Crystal record: ZnTiNSb (P3m1)

ZnTiNSb was modelled from HgTiNSb (P3m1; itself made from InN by substitution) by replacing Hg by Zn.

VASP relaxed the cell in PBE, with PBE PAW potentials (N, Ti_sv, Zn, Sb), a 520 eV cutoff, Gaussian smearing of 0.1 eV.

Computing times, on virtual CPUs of a shared server
Method | k-points | One run
PBE (VASP) | 9×9×6 | 65 s on 1 CPU
One run is the wall time to compute the 4-atom cell from scratch, at fixed geometry with those k-points, plus any analysis of its bands, orbitals and charges, which differs between methods.

The cell's proportions changed by 64% as it relaxed. The density of states is a broadened average over interpolated bands, and can be 20% or more from the value at the Fermi level itself. The Fermi velocity is from interpolated bands, which at times puts it 10 to 20% too low.

data_ZnTiNSb
_symmetry_space_group_name_H-M 'P3m1'
_symmetry_Int_Tables_number 156
_cell_length_a 3.32
_cell_length_b 3.32
_cell_length_c 7.444
_cell_angle_alpha 90
_cell_angle_beta 90
_cell_angle_gamma 120
loop_
_atom_site_label
_atom_site_fract_x
_atom_site_fract_y
_atom_site_fract_z
N1 0.3333 0.6667 0.8708
Ti1 0.3333 0.6667 0.627
Sb1 0 0 0.3189
Zn1 0 0 0.9433

Method | Formation energy (eV/atom) | Volume per atom (Å³) | Density of states at E_F (states/eV per atom) | Mean Fermi velocity (10⁵ m/s)
PBE | −0.171 | 17.76 | 0.56 | 2.4

It has no band gap in PBE, and the states at the Fermi level are mainly Ti d. The machine-learned potential SevenNet-0 has no result, as it relaxes the crystal to another structure.